TaNb3N4 (C2/c)

TaNb3N4 was derived from TaNb3N4 (Pmm2; itself made from NbN by substitution) by rearranging the Nb and Ta atoms into a pattern of space group C2/c.

How was it computed?
The geometry is from r2SCAN (VASP, 520 eV cutoff) under symmetry constraints. Values from PBEsol (VASP) and the machine-learned potential PET-OMat-S follow a separate relaxation.

Computing times, on virtual CPUs of a shared Intel Xeon server
Method | k-points | One run
r2SCAN (VASP) | 6×6×6 | not given
r2SCAN (GPAW) | 6×6×6 | 33 min on 8 CPUs
PBEsol (VASP) | 6×6×6 | not given
SCAN (VASP) | 6×6×6 | not given
PET-OMat-S | n/a | under 1 s on 1 CPU
One run is the wall time to compute the 16-atom cell from scratch, at fixed geometry with those k-points, plus any analysis of its bands, orbitals and charges, which differs between methods.

The density of states is a broadened average over interpolated bands, and can be 20% or more from the value at the Fermi level itself. The k-mesh alone can make changes of about 3% in the density of states, so its trend here is hardly resolved.

Where are the atoms?
data_TaNb3N4
_symmetry_space_group_name_H-M 'C2/c'
_symmetry_Int_Tables_number 15
_cell_length_a 5.931
_cell_length_b 10.279
_cell_length_c 6.329
_cell_angle_alpha 90
_cell_angle_beta 117.93
_cell_angle_gamma 90
loop_
_atom_site_label
_atom_site_fract_x
_atom_site_fract_y
_atom_site_fract_z
N1 0.1234 0.1255 0.5015
N2 0.3728 0.1269 0.0001
Nb1 0.2498 0.0419 0.2514
Nb2 0 0.2911 0.25
Ta1 0 0.2083 0.75

What does the calculation predict?
Formation energy (eV/atom): r2SCAN gives −1.337, PBEsol gives −1.346, PET-OMat-S gives −1.083
Volume per atom (Å³): r2SCAN gives 10.65, PBEsol gives 10.43, PET-OMat-S gives 10.88
Bulk modulus (GPa): PET-OMat-S gives 330
Density of states within 0.4 eV of E_F (states/eV per atom): r2SCAN gives 0.19, PBEsol gives 0.21

It has no band gap in r2SCAN, and the states at the Fermi level are mainly Nb d.

What is known of its stability?
At 0 K, PET-OMat-S finds no imaginary vibration at the zone centre.